Relaxed structures: Ag7In6

One point defect at a time was put into Ag7In6: Ag vacancy (6-fold site); In vacancy (8-fold site). The perfect cell has 26 atoms. Its lattice was held, and the atoms relaxed.

Ag7In6 (R-3m), relaxed in PBEsol:
{"group": "R-3m", "cell": {"a": 5.624, "c": 28.492}, "sites": [["Ag", "3a", 0, 0, 0], ["Ag", "18h", 0.0001, 0.5001, 0.4136], ["In", "6c", 0, 0, 0.1675], ["In", "6c", 0, 0, 0.3419], ["In", "6c", 0, 0, 0.4481]]}

A neutral Ag vacancy (6-fold site) in Ag7In6 (R-3m), 26-atom cell, relaxed in r2SCAN:
{"group": "R-3m", "cell": {"a": 5.715, "c": 57.013}, "sites": [["Ag", "3b", 0, 0, 0.5], ["Ag", "18h", 0.0015, 0.5007, 0.2086], ["Ag", "18h", 0.002, 0.501, 0.7027], ["In", "6c", 0, 0, 0.0805], ["In", "6c", 0, 0, 0.1687], ["In", "6c", 0, 0, 0.2223], ["In", "6c", 0, 0, 0.2748], ["In", "6c", 0, 0, 0.3265], ["In", "6c", 0, 0, 0.4139]]}

A neutral Ag vacancy (6-fold site) in Ag7In6 (R-3m), 26-atom cell, relaxed in PBEsol:
{"group": "R-3m", "cell": {"a": 5.624, "c": 56.985}, "sites": [["Ag", "3b", 0, 0, 0.5], ["Ag", "18h", 0.0012, 0.5006, 0.2082], ["Ag", "18h", 0.0017, 0.5009, 0.7027], ["In", "6c", 0, 0, 0.0809], ["In", "6c", 0, 0, 0.1692], ["In", "6c", 0, 0, 0.2228], ["In", "6c", 0, 0, 0.275], ["In", "6c", 0, 0, 0.3266], ["In", "6c", 0, 0, 0.414]]}

A neutral In vacancy (8-fold site) in Ag7In6 (R-3m), 26-atom cell, relaxed in r2SCAN:
25
Lattice="-2.8574 4.9491 0 2.8574 4.9491 0 -2.8574 1.6497 -19.0044" pbc="T T T"
In -2.857 4.949 -18.802
Ag -4.279 7.428 -16.742
Ag -1.435 7.428 -16.742
Ag -2.857 9.89 -16.742
In -2.857 4.949 -15.739
In 0 6.599 -14.212
In -2.857 8.249 -14.234
In -2.857 4.949 -12.754
Ag -1.442 2.467 -11.702
Ag 0 4.964 -11.702
Ag -1.415 7.416 -11.702
In -2.857 4.949 -9.724
Ag 0 3.299 -9.44
In 0 6.599 -8.856
Ag -1.433 4.127 -7.177
Ag -2.857 6.593 -7.177
Ag -1.424 9.076 -7.177
In 0 3.299 -4.777
In -2.857 4.949 -4.799
In 0 6.599 -3.685
Ag 0 1.651 -2.333
Ag -1.427 4.123 -2.333
Ag 1.427 4.123 -2.333
In 0 6.599 -0.411
Ag -2.857 4.949 -0.033

A neutral In vacancy (8-fold site) in Ag7In6 (R-3m), 26-atom cell, relaxed in PBEsol:
25
Lattice="-2.8118 4.8702 0 2.8118 4.8702 0 -2.8118 1.6234 -18.9949" pbc="T T T"
In -2.812 4.87 -18.802
Ag -4.212 7.309 -16.754
Ag -1.412 7.309 -16.754
Ag -2.812 9.734 -16.754
In -2.812 4.87 -15.74
In 0 6.494 -14.196
In -2.812 8.117 -14.239
In -2.812 4.87 -12.759
Ag -1.418 2.428 -11.681
Ag 0 4.884 -11.681
Ag -1.394 7.299 -11.681
In -2.812 4.87 -9.728
Ag 0 3.247 -9.43
In 0 6.494 -8.697
Ag -1.41 4.061 -7.171
Ag -2.812 6.489 -7.171
Ag -1.402 8.931 -7.171
In 0 3.247 -4.775
In -2.812 4.87 -4.809
In 0 6.494 -3.713
Ag 0 1.624 -2.34
Ag -1.405 4.058 -2.34
Ag 1.405 4.058 -2.34
In 0 6.494 -0.44
Ag -2.812 4.87 -0.047
